Computed properties of Sn4Ge4Te9S3 (P1)

This crystal was built from SnGeS3 (P21/c) by replacing 75% of the S by Te in an ordered pattern.

How was it computed?
We optimised the atoms and lattice with plane-wave rVV10 in our DFT code. We then ran the hybrid PBE0 (VASP) and GLLB-SC (GPAW) on the result.

Computing times, on virtual CPUs of a shared Intel Xeon (Granite Rapids) server
Method | k-points | One run
rVV10 (our DFT code) | 3×2×3 | 4.5 min on 2 CPUs
GLLB-SC (GPAW) | 3×2×3 | not given
PBE0 (VASP) | 2×1×2 | not given
One run is the wall time to compute the 20-atom cell from scratch, at fixed geometry with those k-points, plus any analysis of its bands, orbitals and charges, which differs between methods.

Spin-orbit coupling is left out of the properties listed below, though the crystal holds Te. The formation energy's elemental references include the S8 molecule. The geometry comes from the rVV10 functional, which tends to make lattice constants too large, by up to about 3%.

Where are the atoms?
The crystal is triclinic (P1). Its primitive cell in POSCAR format:
Sn4Ge4Te9S3
1.0
7.7712 -0.0342 0.0132
-0.0475 10.6939 0.0158
-1.9417 0.0173 7.7932
Te S Ge Sn
9 3 4 4
Direct
0.0306 0.8273 0.9542
0.4674 0.186 0.1781
0.5328 0.6983 0.329
0.5343 0.8328 0.8237
0.2276 0.4875 0.887
0.9736 0.1715 0.051
0.0282 0.6748 0.454
0.9622 0.3244 0.5452
0.4733 0.2996 0.6768
0.7782 0.4953 0.0903
0.216 0.0007 0.4073
0.7878 0.9934 0.5888
0.6798 0.2978 0.0005
0.6768 0.1855 0.4978
0.3355 0.7123 0.0051
0.321 0.8081 0.5039
0.847 0.5927 0.7811
0.1355 0.0837 0.7171
0.1276 0.4139 0.2307
0.8646 0.9145 0.2783

What does the calculation predict?
Property | Method and value
Band gap (eV) | rVV10 gives 0.28, PBE0 gives 1.49, GLLB-SC gives 0.68
Formation energy (eV/atom) | rVV10 gives −0.192
Volume per atom (Å³) | rVV10 gives 32.40
Harmonic-mean electron mass (m_e) | GLLB-SC gives 0.323

What is known of its stability?
Its rVV10 energy of mixing from SnGeS3 and SnGeTe3 in the P21/c structure is +12 meV/atom.